Monoclinic Mg5Se2Te3 from first principles

Mg5Se2Te3 was built from Cd5Se2Te3 (C2/m; itself made from CdTe by substitution) by replacing Cd by Mg.

Method
We optimised the atoms and lattice with plane-wave r2SCAN in VASP, keeping the symmetry. We then ran all-electron LDA (FLEUR) on the result. For comparison we relaxed it with PBE (VASP) and the machine-learned potential PET-OMAD-S.

Computing times, on virtual CPUs of a shared server
Method | k-points | One run
r2SCAN (VASP) | 6×6×4 | not given
r2SCAN (GPAW) | 6×6×4 | 6.3 min on 8 CPUs
PBE (VASP) | 6×6×4 | not given
LDA (FLEUR) | 6×6×4 | not given
HSE03 (VASP) | 3×3×3 | not given
PET-OMAD-S | n/a | under 1 s on 1 CPU
One run is the wall time to compute the 10-atom cell from scratch, at fixed geometry with those k-points, plus any analysis of its bands, orbitals and charges, which differs between methods.

Spin-orbit coupling is left out of the properties listed below, though the crystal holds Te.

Properties
Property | r2SCAN | PBE | PET-OMAD-S | LDA
Band gap (eV) | 1.41 | 0.84 | n/a | 0.77
Formation energy (eV/atom) | −1.146 | −0.960 | −0.983 | n/a
Volume per atom (Å³) | 23.95 | 24.36 | 23.53 | n/a
Bulk modulus (GPa) | n/a | n/a | 54 | n/a

In r2SCAN the gap is indirect; the valence edge is mainly Te p and Se p; the conduction edge is mainly Mg s.

Stability
At 0 K, PET-OMAD-S finds no imaginary vibration in a supercell of 40 atoms.

Structure
The crystal is monoclinic (C2/m). Its primitive cell in fractional coordinates:
a, b, c = 7.041, 7.041, 9.099 Å; α, β, γ = 129.98°, 129.98°, 48.45°
Se 0.6022 0.6022 0.4018
Se 0.3978 0.3978 0.5982
Mg 0.1159 0.1159 0.4106
Mg 0.6776 0.6776 0.7677
Mg 0.3224 0.3224 0.2323
Mg 0.8841 0.8841 0.5894
Mg 0.5 0.5 0
Te 0 0 0
Te 0.197 0.197 0.7982
Te 0.803 0.803 0.2018